Relaxed structures: PbSnSe2

Films of PbSnSe2 were cut with (001) or (100) faces. Each has the bulk's composition, and bare surfaces. Indices refer to the conventional cell of the ordered crystal (Cmmm). On the cubic axes of the simpler crystal in which Sn and Pb aren't told apart, (001) is of the type {100} and (100) is of the type {110}. The in-plane lattice was held at the bulk's, and all atoms relaxed.

PbSnSe2 (Cmmm), relaxed in r2SCAN:
{"group": "Cmmm", "cell": {"a": 8.623, "b": 17.211, "c": 6.122}, "sites": [["Pb", "4h", 0.2479, 0.5, 0.5], ["Pb", "4i", 0, 0.1245, 0], ["Se", "4e", 0.25, 0.25, 0], ["Se", "4g", 0.2401, 0.5, 0], ["Se", "4j", 0, 0.1279, 0.5], ["Se", "4j", 0, 0.3717, 0.5], ["Sn", "4f", 0.25, 0.25, 0.5], ["Sn", "4i", 0, 0.3735, 0]]}

PbSnSe2 (Cmmm), relaxed in PBEsol:
{"group": "Cmmm", "cell": {"a": 8.513, "b": 16.986, "c": 6.046}, "sites": [["Pb", "4h", 0.2483, 0.5, 0.5], ["Pb", "4i", 0, 0.1236, 0], ["Se", "4e", 0.25, 0.25, 0], ["Se", "4g", 0.2391, 0.5, 0], ["Se", "4j", 0, 0.1279, 0.5], ["Se", "4j", 0, 0.3717, 0.5], ["Sn", "4f", 0.25, 0.25, 0.5], ["Sn", "4i", 0, 0.3728, 0]]}

PbSnSe2 (Cmmm), relaxed in r2SCAN+rVV10:
{"group": "Cmmm", "cell": {"a": 8.567, "b": 17.095, "c": 6.081}, "sites": [["Pb", "4h", 0.2482, 0.5, 0.5], ["Pb", "4i", 0, 0.1239, 0], ["Se", "4e", 0.25, 0.25, 0], ["Se", "4g", 0.2393, 0.5, 0], ["Se", "4j", 0, 0.1279, 0.5], ["Se", "4j", 0, 0.3717, 0.5], ["Sn", "4f", 0.25, 0.25, 0.5], ["Sn", "4i", 0, 0.3731, 0]]}

The (001) surface of PbSnSe2 (Cmmm), 15.1 Å film, relaxed in r2SCAN:
40
Lattice="8.6234 0 0 -4.3117 8.6054 0 0 0 25.0926" pbc="T T F"
Pb 2.142 0 6.527
Pb 6.482 0 6.527
Se 0 2.187 6.489
Se 4.312 6.419 6.489
Se 4.312 2.21 6.585
Sn -2.156 4.303 6.582
Sn 2.156 4.303 6.582
Se 0 6.395 6.585
Se 2.223 0 9.418
Se 6.401 0 9.418
Pb 0 2.129 9.42
Sn 4.312 2.174 9.387
Se -2.156 4.303 9.396
Se 2.156 4.303 9.396
Sn 0 6.431 9.387
Pb 4.312 6.477 9.42
Pb 2.197 0 12.546
Pb 6.427 0 12.546
Se 0 2.2 12.546
Se 4.312 2.219 12.546
Sn -2.156 4.303 12.546
Sn 2.156 4.303 12.546
Se 0 6.386 12.546
Se 4.312 6.405 12.546
Se 2.223 0 15.675
Se 6.401 0 15.675
Pb 0 2.129 15.672
Sn 4.312 2.174 15.705
Se -2.156 4.303 15.696
Se 2.156 4.303 15.696
Sn 0 6.431 15.705
Pb 4.312 6.477 15.672
Se 4.312 2.21 18.508
Sn -2.156 4.303 18.51
Sn 2.156 4.303 18.51
Se 0 6.395 18.508
Pb 2.142 0 18.565
Pb 6.482 0 18.565
Se 0 2.187 18.603
Se 4.312 6.419 18.603

The (001) surface of PbSnSe2 (Cmmm), 15.1 Å film, relaxed in PBEsol:
40
Lattice="8.5124 0 0 -4.2562 8.4933 0 0 0 25.0926" pbc="T T F"
Se 0 2.166 6.539
Se 4.256 6.328 6.539
Pb 2.123 0 6.605
Pb 6.389 0 6.605
Se 4.256 2.181 6.639
Se 0 6.312 6.639
Sn -2.128 4.247 6.671
Sn 2.128 4.247 6.671
Se 2.203 0 9.48
Se 6.309 0 9.48
Pb 0 2.094 9.462
Sn 4.256 2.152 9.461
Se -2.128 4.247 9.484
Se 2.128 4.247 9.484
Sn 0 6.341 9.461
Pb 4.256 6.4 9.462
Pb 2.152 0 12.546
Pb 6.36 0 12.546
Se 0 2.17 12.546
Se 4.256 2.189 12.546
Sn -2.128 4.247 12.546
Sn 2.128 4.247 12.546
Se 0 6.305 12.546
Se 4.256 6.323 12.546
Se 2.203 0 15.613
Se 6.309 0 15.613
Pb 0 2.094 15.631
Sn 4.256 2.152 15.632
Se -2.128 4.247 15.608
Se 2.128 4.247 15.608
Sn 0 6.341 15.632
Pb 4.256 6.4 15.631
Sn -2.128 4.247 18.422
Sn 2.128 4.247 18.422
Pb 2.123 0 18.488
Pb 6.389 0 18.488
Se 4.256 2.181 18.453
Se 0 6.312 18.453
Se 0 2.166 18.554
Se 4.256 6.328 18.554

The (001) surface of PbSnSe2 (Cmmm), 15.1 Å film, relaxed in r2SCAN+rVV10:
40
Lattice="8.5671 0 0 -4.2835 8.5475 0 0 0 25.0926" pbc="T T F"
Se 0 2.173 6.521
Se 4.284 6.374 6.521
Pb 2.131 0 6.559
Pb 6.436 0 6.559
Se 4.284 2.196 6.623
Sn -2.142 4.274 6.614
Sn 2.142 4.274 6.614
Se 0 6.352 6.623
Se 2.211 0 9.446
Se 6.356 0 9.446
Pb 0 2.111 9.447
Sn 4.284 2.162 9.427
Se -2.142 4.274 9.431
Se 2.142 4.274 9.431
Sn 0 6.385 9.427
Pb 4.284 6.436 9.447
Pb 2.176 0 12.546
Pb 6.391 0 12.546
Se 0 2.184 12.546
Se 4.284 2.204 12.546
Sn -2.142 4.274 12.546
Sn 2.142 4.274 12.546
Se 0 6.343 12.546
Se 4.284 6.363 12.546
Se 2.211 0 15.647
Se 6.356 0 15.647
Pb 0 2.111 15.646
Pb 4.284 6.436 15.646
Sn 4.284 2.162 15.666
Se -2.142 4.274 15.662
Se 2.142 4.274 15.662
Sn 0 6.385 15.666
Pb 2.131 0 18.534
Pb 6.436 0 18.534
Se 4.284 2.196 18.47
Sn -2.142 4.274 18.479
Sn 2.142 4.274 18.479
Se 0 6.352 18.47
Se 0 2.173 18.571
Se 4.284 6.374 18.571

The (100) surface of PbSnSe2 (Cmmm), 10.6 Å film, relaxed in r2SCAN:
40
Lattice="17.2108 0 0 0 6.1222 0 0 0 21.6992" pbc="T T F"
Se 8.605 0 6.498
Se 4.154 0 6.618
Se 13.057 0 6.618
Pb 8.605 3.061 6.604
Se 0 0 6.718
Pb 0 3.061 6.667
Sn 4.224 3.061 6.702
Sn 12.986 3.061 6.702
Pb 6.446 0 8.534
Pb 10.765 0 8.534
Sn 2.165 0 8.593
Sn 15.046 0 8.593
Se 2.176 3.061 8.65
Se 6.363 3.061 8.564
Se 10.848 3.061 8.564
Se 15.035 3.061 8.65
Se 4.303 0 10.85
Se 8.605 0 10.832
Se 12.908 0 10.85
Sn 4.303 3.061 10.85
Pb 8.605 3.061 10.803
Sn 12.908 3.061 10.85
Se 0 0 10.867
Pb 0 3.061 10.896
Se 6.43 3.061 13.049
Se 10.781 3.061 13.049
Sn 6.44 0 13.106
Sn 10.771 0 13.106
Se 2.242 3.061 13.136
Se 14.968 3.061 13.136
Pb 2.16 0 13.165
Pb 15.051 0 13.165
Se 8.605 0 14.981
Sn 4.381 3.061 14.997
Pb 8.605 3.061 15.032
Sn 12.83 3.061 14.997
Se 4.452 0 15.081
Se 12.759 0 15.081
Pb 0 3.061 15.096
Se 0 0 15.202

The (100) surface of PbSnSe2 (Cmmm), 10.6 Å film, relaxed in PBEsol:
40
Lattice="16.9866 0 0 0 6.046 0 0 0 21.6992" pbc="T T F"
Se 8.493 0 6.522
Se 4.082 0 6.656
Se 12.905 0 6.656
Pb 0 3.023 6.733
Sn 4.141 3.023 6.75
Pb 8.493 3.023 6.659
Sn 12.845 3.023 6.75
Se 0 0 6.785
Pb 6.356 0 8.548
Pb 10.631 0 8.548
Se 6.274 3.023 8.613
Se 10.712 3.023 8.613
Sn 2.13 0 8.671
Sn 14.857 0 8.671
Se 2.134 3.023 8.726
Se 14.852 3.023 8.726
Se 4.247 0 10.85
Se 8.493 0 10.846
Se 12.74 0 10.85
Sn 4.247 3.023 10.85
Pb 8.493 3.023 10.771
Sn 12.74 3.023 10.85
Se 0 0 10.853
Pb 0 3.023 10.928
Sn 6.364 0 13.028
Sn 10.623 0 13.028
Se 6.359 3.023 12.974
Se 10.628 3.023 12.974
Se 2.219 3.023 13.086
Se 14.768 3.023 13.086
Pb 2.137 0 13.151
Pb 14.849 0 13.151
Se 8.493 0 14.914
Sn 4.352 3.023 14.949
Sn 12.635 3.023 14.949
Se 4.412 0 15.043
Se 12.575 0 15.043
Pb 0 3.023 15.04
Pb 8.493 3.023 14.967
Se 0 0 15.177

The (100) surface of PbSnSe2 (Cmmm), 10.6 Å film, relaxed in r2SCAN+rVV10:
40
Lattice="17.095 0 0 0 6.081 0 0 0 21.6992" pbc="T T F"
Se 8.547 0 6.51
Se 4.125 0 6.636
Se 12.97 0 6.636
Pb 8.547 3.041 6.617
Se 0 0 6.744
Pb 0 3.041 6.68
Sn 4.191 3.041 6.713
Sn 12.904 3.041 6.713
Pb 6.403 0 8.549
Pb 10.692 0 8.549
Sn 2.15 0 8.62
Sn 14.945 0 8.62
Se 6.319 3.041 8.584
Se 10.776 3.041 8.584
Se 2.158 3.041 8.673
Se 14.937 3.041 8.673
Se 4.274 0 10.85
Se 8.547 0 10.842
Se 12.821 0 10.85
Sn 4.274 3.041 10.85
Pb 8.547 3.041 10.797
Sn 12.821 3.041 10.85
Se 0 0 10.857
Pb 0 3.041 10.903
Se 6.389 3.041 13.027
Se 10.706 3.041 13.027
Sn 6.398 0 13.079
Sn 10.697 0 13.079
Se 2.228 3.041 13.116
Se 14.867 3.041 13.116
Pb 2.144 0 13.15
Pb 14.951 0 13.15
Se 8.547 0 14.955
Sn 4.356 3.041 14.986
Pb 8.547 3.041 15.019
Sn 12.739 3.041 14.986
Se 4.423 0 15.064
Se 12.672 0 15.064
Pb 0 3.041 15.082
Se 0 0 15.189
